Relaxed structures: Sc3GeN

In Sc3GeN at 12 GPa, every Sc atom was replaced by Al or In. Each began in the structure of Sc3GeN, and the atoms and the lattice relaxed at 12 GPa within its symmetry.

Sc3GeN (Pm-3m), at 12 GPa, relaxed in LDA (Quantum ESPRESSO):
{"group": "Pm-3m", "cell": {"a": 4.161}, "sites": [["Ge", "1a", 0, 0, 0], ["N", "1b", 0.5, 0.5, 0.5], ["Sc", "3c", 0, 0.5, 0.5]]}

Sc3GeN (Pm-3m), at 12 GPa, relaxed in MS-B86bl (VASP):
{"group": "Pm-3m", "cell": {"a": 4.255}, "sites": [["Ge", "1a", 0, 0, 0], ["N", "1b", 0.5, 0.5, 0.5], ["Sc", "3c", 0, 0.5, 0.5]]}

Al3GeN (Pm-3m), at 12 GPa, relaxed in r2SCAN (our DFT code):
{"group": "Pm-3m", "cell": {"a": 3.972}, "sites": [["Al", "3c", 0, 0.5, 0.5], ["Ge", "1a", 0, 0, 0], ["N", "1b", 0.5, 0.5, 0.5]]}

Al3GeN (Pm-3m), at 12 GPa, relaxed in PBEsol (VASP):
{"group": "Pm-3m", "cell": {"a": 3.986}, "sites": [["Al", "3c", 0, 0.5, 0.5], ["Ge", "1a", 0, 0, 0], ["N", "1b", 0.5, 0.5, 0.5]]}

Al3GeN (Pm-3m), at 12 GPa, relaxed in r2SCAN+SOC (our DFT code):
{"group": "Pm-3m", "cell": {"a": 3.972}, "sites": [["Al", "3c", 0, 0.5, 0.5], ["Ge", "1a", 0, 0, 0], ["N", "1b", 0.5, 0.5, 0.5]]}

Al3GeN (Pm-3m), at 12 GPa, relaxed in MS-B86bl (VASP):
{"group": "Pm-3m", "cell": {"a": 4.001}, "sites": [["Al", "3c", 0, 0.5, 0.5], ["Ge", "1a", 0, 0, 0], ["N", "1b", 0.5, 0.5, 0.5]]}

Al3GeN (Pm-3m), at 12 GPa, relaxed in HSE06 (our DFT code):
{"group": "Pm-3m", "cell": {"a": 3.987}, "sites": [["Al", "3c", 0, 0.5, 0.5], ["Ge", "1a", 0, 0, 0], ["N", "1b", 0.5, 0.5, 0.5]]}

In3GeN (Pm-3m), at 12 GPa, relaxed in r2SCAN (our DFT code):
{"group": "Pm-3m", "cell": {"a": 4.478}, "sites": [["Ge", "1a", 0, 0, 0], ["In", "3c", 0, 0.5, 0.5], ["N", "1b", 0.5, 0.5, 0.5]]}

In3GeN (Pm-3m), at 12 GPa, relaxed in PBEsol (VASP):
{"group": "Pm-3m", "cell": {"a": 4.46}, "sites": [["Ge", "1a", 0, 0, 0], ["In", "3c", 0, 0.5, 0.5], ["N", "1b", 0.5, 0.5, 0.5]]}

In3GeN (Pm-3m), at 12 GPa, relaxed in LDA (Quantum ESPRESSO):
{"group": "Pm-3m", "cell": {"a": 4.42}, "sites": [["Ge", "1a", 0, 0, 0], ["In", "3c", 0, 0.5, 0.5], ["N", "1b", 0.5, 0.5, 0.5]]}

In3GeN (Pm-3m), at 12 GPa, relaxed in r2SCAN+SOC (our DFT code):
{"group": "Pm-3m", "cell": {"a": 4.478}, "sites": [["Ge", "1a", 0, 0, 0], ["In", "3c", 0, 0.5, 0.5], ["N", "1b", 0.5, 0.5, 0.5]]}

In3GeN (Pm-3m), at 12 GPa, relaxed in MS-B86bl (VASP):
{"group": "Pm-3m", "cell": {"a": 4.486}, "sites": [["Ge", "1a", 0, 0, 0], ["In", "3c", 0, 0.5, 0.5], ["N", "1b", 0.5, 0.5, 0.5]]}

In3GeN (Pm-3m), at 12 GPa, relaxed in HSE06 (our DFT code):
{"group": "Pm-3m", "cell": {"a": 4.476}, "sites": [["Ge", "1a", 0, 0, 0], ["In", "3c", 0, 0.5, 0.5], ["N", "1b", 0.5, 0.5, 0.5]]}
